Relaxed structures from a DFT study of interstitial F in BaTiO3 (R3m)

They can include metastable forms and reference structures, such as a clean host or a free molecule. Learned potentials proposed many of the starting structures, and made any amorphous part.

A periodic cell (Ba12FO36Ti12, net moment 1 μB), relaxed in DD-RSH-CAM:
61
Lattice="-5.6797 6.5584 -4.6628 2.8399 8.198 4.6628 5.6797 6.5584 -4.6628" pbc="T T T"
O -2.805 9.798 -6.901
O 2.809 9.794 -6.87
Ba 0.012 9.882 -6.944
O 1.331 12.338 -6.87
O -1.449 12.355 -6.812
Ti -2.812 8.301 -5.866
Ti -0.065 13.181 -5.924
Ba 2.745 11.554 -4.664
Ba 0.016 6.583 -4.635
Ba 5.677 6.599 -4.629
O -1.456 9.029 -4.56
O 4.178 9.02 -4.583
O -2.824 6.463 -4.547
O 2.802 6.562 -4.52
O 1.308 9.071 -4.501
O -0.053 11.422 -4.482
O 1.425 13.997 -4.533
O 4.172 13.992 -4.517
O 2.83 16.403 -4.51
O 1.456 19.045 -4.36
Ti -0.042 9.842 -3.573
Ti 5.397 9.939 -3.564
Ti 2.797 14.848 -3.558
Ti -2.731 4.999 -3.499
O -4.144 9.874 -3.345
O -1.396 15.515 -2.381
Ba 0.014 3.321 -2.323
O -1.495 5.705 -2.282
Ba 2.776 8.209 -2.291
O 4.241 10.653 -2.26
Ba 0.044 13.167 -2.32
Ba 5.635 13.216 -2.308
O 1.319 5.774 -2.178
Ba -2.809 8.131 -2.241
O -0.063 8.165 -2.191
O 5.56 8.153 -2.199
O -1.504 10.707 -2.157
O 1.448 10.687 -2.178
O 2.834 13.044 -2.169
O -2.813 13.121 -2.183
O 1.415 15.571 -2.232
O 4.272 15.611 -2.188
F 6.965 11.124 -1.647
Ti 5.697 16.416 -1.261
Ti 2.77 11.522 -1.205
Ti 0.07 6.619 -1.135
Ti -2.631 11.637 -1.086
O 1.32 2.207 -0.322
Ba 2.838 4.995 0.014
Ba 0.018 9.836 0.041
O -0.17 4.919 0.08
O 1.339 7.347 0.072
O 4.185 7.383 0.105
O 2.827 9.78 0.116
Ba 5.66 9.854 0.074
O -1.412 12.304 0.108
O 1.411 12.289 0.108
O 4.324 12.313 0.115
Ti 5.701 13.162 1.094
Ti 2.967 8.264 1.168
O 1.363 9.049 2.442

A periodic cell (Ba12FO36Ti12, charge -1), relaxed in DD-RSH-CAM:
61
Lattice="-5.6797 6.5584 -4.6628 2.8399 8.198 4.6628 5.6797 6.5584 -4.6628" pbc="T T T"
Ba -0.038 9.86 -7.003
O 2.797 9.827 -6.893
O 1.414 12.356 -6.863
O 0.081 14.844 -6.862
O -2.92 9.774 -6.824
O -1.322 12.48 -6.85
Ti 0.094 13.191 -5.917
Ti 2.908 8.305 -5.802
O 4.125 8.961 -4.666
O 2.728 16.398 -4.676
O 2.732 6.554 -4.583
O 1.355 9.054 -4.563
O 0.014 11.459 -4.561
Ba 2.889 11.487 -4.617
O 4.16 13.988 -4.552
O -2.828 6.523 -4.538
O -1.382 9.068 -4.516
O 1.38 13.957 -4.543
Ti 0.002 9.889 -3.595
Ti 2.827 14.844 -3.574
Ti 6.057 9.884 -3.435
O -3.554 10.249 -2.883
Ba 2.883 8.263 -2.353
Ba 5.551 13.31 -2.359
Ba -0.03 3.299 -2.275
Ba -2.709 8.022 -2.306
Ba -0.029 13.116 -2.321
O 4.09 15.615 -2.338
O 1.424 5.771 -2.197
O 0.031 8.129 -2.206
O 1.399 10.676 -2.211
O 4.052 10.669 -2.213
O -2.937 12.95 -2.21
O 2.771 13.095 -2.219
O -1.445 15.539 -2.199
O 1.308 15.621 -2.225
O -1.305 5.716 -2.135
O -1.305 10.726 -2.146
F 6.366 11.16 -1.595
Ti -2.901 11.293 -1.455
Ti 0.076 6.582 -1.26
Ti 2.796 11.497 -1.275
Ti -0.082 16.379 -1.215
Ba 2.952 5.025 -0.132
O 1.238 2.321 -0.019
Ba -0.03 9.871 0.017
Ba 8.469 14.705 0.003
Ba 2.793 14.794 -0.039
O 1.399 7.4 0.113
O 1.364 12.316 0.138
O 4.23 12.332 0.121
O 0.081 4.82 0.224
O 4.159 7.445 0.16
O 2.77 9.797 0.164
Ba 5.557 9.783 0.18
O -1.372 12.347 0.165
O 7.028 12.447 0.336
Ti 5.589 13.153 1.043
Ti 2.77 8.229 1.083
Ti -0.024 13.067 1.066
O 1.321 9.023 2.429

A periodic cell (Ba12FO36Ti12, net moment 1 μB), relaxed in DD-RSH-CAM:
61
Lattice="-5.6797 6.5584 -4.6628 2.8399 8.198 4.6628 5.6797 6.5584 -4.6628" pbc="T T T"
Ba 0.005 9.968 -6.974
O 1.435 12.326 -7.003
O -1.41 12.367 -6.889
O -0.026 14.743 -6.924
O 1.423 17.277 -6.885
Ti -0.143 13.259 -5.842
Ti -3.125 8.119 -5.623
Ba -0.028 6.595 -4.651
Ba 2.747 11.523 -4.663
O 1.491 13.946 -4.674
O 2.796 6.562 -4.569
Ba 5.552 6.569 -4.622
O -2.902 6.651 -4.613
O 1.288 9.092 -4.562
O 4.24 9.082 -4.598
O -0.046 11.471 -4.557
O 4.276 13.947 -4.623
O -1.364 13.966 -4.632
O 2.823 16.361 -4.577
O -1.478 9.105 -4.512
Ti 2.894 14.767 -3.689
Ti -0.092 9.87 -3.613
Ti 5.493 9.953 -3.533
Ti -3.005 4.905 -3.436
O -2.848 3.421 -2.361
Ba 5.642 13.153 -2.356
Ba -0.101 3.36 -2.332
O -1.401 5.829 -2.28
O 1.347 5.85 -2.251
Ba -2.921 8.251 -2.312
Ba 2.761 8.274 -2.304
O 4.275 10.64 -2.311
O 2.898 13.025 -2.294
Ba -0.096 13.104 -2.348
O 4.282 15.614 -2.324
O 1.054 16.39 -2.345
F 2.63 3.546 -2.197
O -0.044 8.226 -2.231
O -1.504 10.723 -2.212
O 1.432 10.714 -2.226
O -2.874 13.09 -2.222
O 1.587 15.098 -2.249
Ti -0.059 6.632 -1.302
Ti -2.885 11.508 -1.282
Ti 2.679 11.594 -1.202
Ti 5.576 16.42 -1.194
Ba 2.77 5.022 0.02
Ba -0.045 9.905 -0.002
Ba 5.6 9.89 -0.037
O 1.435 12.355 -0.012
O 1.367 2.513 0.056
O -0.04 4.902 0.09
O 1.465 7.446 0.091
O 2.845 9.84 0.086
O -1.417 12.373 0.08
O 4.271 12.37 0.104
O 7.003 12.353 0.155
Ti 5.612 13.221 1.033
Ti 2.692 8.34 1.158
O 1.46 9.031 2.317
O 4.208 9.067 2.467

A periodic cell (Ba12FO36Ti12, net moment 1 μB), relaxed in DD-RSH-CAM:
61
Lattice="-5.6797 6.5584 -4.6628 2.8399 8.198 4.6628 5.6797 6.5584 -4.6628" pbc="T T T"
O 2.788 9.819 -6.958
Ba -0.05 9.887 -6.969
O 1.406 12.282 -6.972
O -2.876 9.803 -6.885
O -1.417 12.328 -6.916
O -0.057 14.723 -6.9
Ti -0.145 13.179 -5.854
Ba 2.752 11.534 -4.691
O 4.228 13.937 -4.669
O -2.879 6.516 -4.565
O 2.799 6.514 -4.594
Ba 5.635 6.65 -4.619
O -1.418 9.044 -4.567
O 1.347 9.014 -4.587
O 4.24 9.05 -4.58
O -0.008 11.42 -4.64
O -1.412 13.887 -4.627
O 1.423 13.966 -4.575
O 2.766 16.398 -4.554
Ti -0.006 9.83 -3.691
Ti 5.537 9.86 -3.645
Ti 2.795 14.879 -3.564
Ti -2.885 4.978 -3.506
Ti 2.661 5.006 -3.534
O -2.376 10.562 -2.388
Ba -0.006 13.184 -2.355
O 4.134 15.508 -2.36
O -1.439 5.743 -2.27
O 1.399 5.716 -2.314
Ba -2.975 8.113 -2.322
O -0.021 8.098 -2.257
Ba 2.768 8.216 -2.309
O 1.449 10.653 -2.258
O 4.146 10.676 -2.254
Ba 5.556 13.16 -2.338
O 1.335 15.617 -2.251
O -0.997 10.712 -2.195
F 6.74 10.736 -2.203
O -2.883 13.129 -2.192
O 2.781 13.053 -2.235
O -1.403 15.621 -2.217
Ti 2.751 11.479 -1.301
Ti -0.053 16.428 -1.275
Ti -0.148 6.638 -1.22
Ti 5.609 16.439 -1.206
Ti -2.895 11.751 -0.978
Ba 2.748 4.967 -0.056
Ba 5.571 9.834 0.012
Ba 2.753 14.75 -0.034
O 1.319 2.526 0.137
O -0.071 4.89 0.076
O 1.419 7.371 0.067
O 2.815 9.766 0.096
Ba -0.016 9.856 0.06
O -1.51 12.332 0.076
O 1.316 12.31 0.088
O 4.267 12.326 0.103
O 7.053 12.3 0.053
Ti 2.675 8.241 1.142
O 1.446 8.96 2.307
Ba 2.77 11.492 2.292
